Computed properties of Zr3Ir2RhIn3 (P-62m)

Zr3Ir2RhIn3 was built from Zr3Ir2RhAl3 (P-62m) by replacing Al by In.

The geometry is from r2SCAN (our DFT code, 500 eV cutoff) under symmetry constraints. Values from the hybrid HSE06 (our DFT code), PBEsol (our DFT code) and the machine-learned potential PET-MAD-S 1.6 follow a separate relaxation.

Computing times, on virtual CPUs of a shared AMD EPYC server
Method | k-points | One run
r2SCAN (our DFT code) | 6×6×10 | 83 s on 1 CPU
r2SCAN (VASP) | 6×6×10 | not given
PBEsol (our DFT code) | 6×6×10 | 57 s on 1 CPU
OFR2 (VASP) | 6×6×10 | not given
r2SCAN+SOC (our DFT code) | 6×6×10 | 2.6 min on 2 CPUs
HSE06 (our DFT code) | 6×6×10 | 4 min on 8 CPUs
PET-MAD-S 1.6 | n/a | under 1 s on 1 CPU
One run is the wall time to compute the 9-atom cell from scratch, at fixed geometry with those k-points, plus any analysis of its bands, orbitals and charges, which differs between methods.

HSE06 tends to make a metal's bands too wide and its moments too large, so a GGA is often nearer to measurement. The density of states is a broadened average over interpolated bands, and can be 20% or more from the value at the Fermi level itself. The k-mesh alone can make changes of about 3% in the density of states, so its trend here is hardly resolved.

The crystal is hexagonal (P-62m). Its primitive cell in fractional coordinates:
a, b, c = 7.697, 7.697, 3.296 Å; α, β, γ = 90°, 90°, 120°
In 0 0.2749 0.5
In 0.2749 0 0.5
In 0.7251 0.7251 0.5
Zr 0 0.6058 0
Zr 0.6058 0 0
Zr 0.3942 0.3942 0
Rh 0 0 0
Ir 0.6667 0.3333 0.5
Ir 0.3333 0.6667 0.5

Property | Method and value
Formation energy (eV/atom) | r2SCAN gives −0.760, HSE06 gives −0.837, PBEsol gives −0.668, PET-MAD-S 1.6 gives −0.754
Volume per atom (Å³) | r2SCAN gives 18.79, HSE06 gives 18.57, PBEsol gives 18.37, PET-MAD-S 1.6 gives 18.77
Bulk modulus (GPa) | PBEsol gives 158, PET-MAD-S 1.6 gives 142
Density of states at E_F (states/eV per atom) | r2SCAN gives 0.48, HSE06 gives 0.19, PBEsol gives 0.53
Shear modulus (GPa) | PBEsol gives 54, PET-MAD-S 1.6 gives 56
Debye temperature from elasticity (K) | PBEsol gives 280, PET-MAD-S 1.6 gives 285
Highest phonon at Γ (cm⁻¹) | PBEsol gives 221, PET-MAD-S 1.6 gives 227

It has no band gap in r2SCAN. It has none in HSE06 either.

At 0 K, PBEsol finds no imaginary vibration at the zone centre.